SnPbSi2Ge4 (Pm)

This crystal was derived from SnSi3Ge4 (Amm2; itself made from SiGe by substitution) by replacing 33.3% of the Si by Pb in an ordered pattern.

How was it computed?
We optimised the atoms and lattice with plane-wave PBE in our DFT code, keeping the symmetry. For comparison we relaxed it with the machine-learned potential PET-MAD-S 1.6, r2SCAN (our DFT code) and LDA (VASP).

Computing times, on virtual CPUs of a shared Intel Xeon (Granite Rapids) server
Method | k-points | One run
PBE (our DFT code) | 10×6×6 | 5.7 min on 2 CPUs
LDA (VASP) | 10×6×6 | not given
r2SCAN (our DFT code) | 10×6×6 | 2.7 min on 2 CPUs
HSE06 (our DFT code) | 5×3×3 | 7.9 min on 1 CPU
PET-MAD-S 1.6 | n/a | under 1 s on 1 CPU
One run is the wall time to compute the 8-atom cell from scratch, at fixed geometry with those k-points, plus any analysis of its bands, orbitals and charges, which differs between methods.

What does the calculation predict?
Method | Formation energy (eV/atom) | Volume per atom (Å³) | Bulk modulus (GPa)
PBE | 0.165 | 26.54 | n/a
PET-MAD-S 1.6 | 0.147 | 25.71 | 57
r2SCAN | n/a | 25.54 | n/a
LDA | 0.165 | 25.13 | n/a

It has no band gap in PBE. The tight-binding model GFN1-xTB has no result, as it failed a test of convergence.

What is known of its stability?
At 0 K, PBE finds no imaginary vibration at the zone centre. In PBE it is unstable against its elements.

Where are the atoms?
The crystal is monoclinic (Pm). Its primitive cell in extended XYZ format, in Å:
8
Lattice="4.2015 0 0 0 4.2033 5.951 0 -4.2591 5.9905" pbc="T T T"
Pb 0 -2.134 8.946
Si 2.101 -0.02 5.966
Si 0 -2.12 2.991
Ge 2.101 1.963 4.603
Ge 0 0.113 7.363
Ge 0 -0.165 1.563
Ge 2.101 -2.037 4.415
Sn 2.101 -4.257 5.989

Si has 4 Ge at 2.41 to 2.55 Å; Sn has 4 Ge at 2.62 to 2.72 Å.